Relaxed structures: InScMn2O6

In InScMn2O6, the spins of the Mn atoms were started parallel, alternating in sign from one plane of Mn to the next, or absent. The atoms, the lattice and the sizes of the moments relaxed in each state.

InScMn2O6 (P-3m1), spins ferromagnetic, unstable to distortion according to a learned potential, relaxed in PBEsol (GPAW):
{"group": "P-3m1", "cell": {"a": 3.357, "c": 11.509}, "sites": [["In", "1a", 0, 0, 0], ["Mn", "2d", "1/3", "2/3", 0.2565], ["O", "2c", 0, 0, 0.2593], ["O", "2d", "1/3", "2/3", 0.089], ["O", "2d", "1/3", "2/3", 0.4207], ["Sc", "1b", 0, 0, 0.5]]}

InScMn2O6 (P-3m1), spins alternating (0001) planes, relaxed in PBEsol (GPAW):
{"group": "P-3m1", "cell": {"a": 3.358, "c": 11.502}, "sites": [["In", "1a", 0, 0, 0], ["Mn", "2d", "1/3", "2/3", 0.2566], ["O", "2c", 0, 0, 0.2594], ["O", "2d", "1/3", "2/3", 0.089], ["O", "2d", "1/3", "2/3", 0.4207], ["Sc", "1b", 0, 0, 0.5]]}

InScMn2O6 (P-3m1), no spin, relaxed in PBEsol (GPAW):
{"group": "P-3m1", "cell": {"a": 3.19, "c": 12.154}, "sites": [["In", "1a", 0, 0, 0], ["Mn", "2d", "1/3", "2/3", 0.2554], ["O", "2c", 0, 0, 0.2547], ["O", "2d", "1/3", "2/3", 0.0923], ["O", "2d", "1/3", "2/3", 0.4159], ["Sc", "1b", 0, 0, 0.5]]}
